Relaxed structures: Sc2InN3

Biaxial strain was applied to Sc2InN3 in the (001) plane. Positive strain is tensile. Indices refer to the conventional cell of the ordered crystal (C2/m). On the cubic axes of the simpler crystal in which Sc and In aren't told apart, (001) is of the type {511}. The atoms and the rest of the lattice relaxed, so that the only stress is the imposed one.

Sc2InN3 (C2/m), +0.8% biaxial strain in the (001) plane, relaxed in PBE (Quantum ESPRESSO):
{"group": "C2/m", "cell": {"a": 16.856, "b": 3.266, "c": 5.592, "beta": 109.18}, "sites": [["In", "4i", 0.0859, 0, 0.7527], ["N", "2a", 0, 0, 0], ["N", "2d", 0, 0.5, 0.5], ["N", "4i", 0.1675, 0, 0.4888], ["N", "4i", 0.172, 0.5, 0.0153], ["Sc", "4i", 0.0831, 0.5, 0.2504], ["Sc", "4i", 0.2492, 0, 0.2505]]}

Sc2InN3 (C2/m), +1.6% biaxial strain in the (001) plane, relaxed in PBE (Quantum ESPRESSO):
{"group": "C2/m", "cell": {"a": 16.874, "b": 3.292, "c": 5.574, "beta": 108.46}, "sites": [["In", "4i", 0.0858, 0, 0.7523], ["N", "2a", 0, 0, 0], ["N", "2d", 0, 0.5, 0.5], ["N", "4i", 0.1673, 0, 0.4891], ["N", "4i", 0.1722, 0.5, 0.0163], ["Sc", "4i", 0.0832, 0.5, 0.2506], ["Sc", "4i", 0.2489, 0, 0.2499]]}

Sc2InN3 (C2/m), +2.4% biaxial strain in the (001) plane, relaxed in PBE (Quantum ESPRESSO):
{"group": "C2/m", "cell": {"a": 16.892, "b": 3.318, "c": 5.558, "beta": 107.74}, "sites": [["In", "4i", 0.0856, 0, 0.7518], ["N", "2a", 0, 0, 0], ["N", "2d", 0, 0.5, 0.5], ["N", "4i", 0.1671, 0, 0.4895], ["N", "4i", 0.1725, 0.5, 0.0174], ["Sc", "4i", 0.0833, 0.5, 0.2509], ["Sc", "4i", 0.2487, 0, 0.2492]]}

Sc2InN3 (C2/m), +2.4% biaxial strain in the (001) plane, other dimensions held, relaxed in PBE (Quantum ESPRESSO):
{"group": "C2/m", "cell": {"a": 17.08, "b": 3.318, "c": 5.626, "beta": 108.8}, "sites": [["In", "4i", 0.0858, 0, 0.7521], ["N", "2a", 0, 0, 0], ["N", "2d", 0, 0.5, 0.5], ["N", "4i", 0.1673, 0, 0.4886], ["N", "4i", 0.1722, 0.5, 0.016], ["Sc", "4i", 0.0832, 0.5, 0.2506], ["Sc", "4i", 0.2485, 0, 0.2497]]}
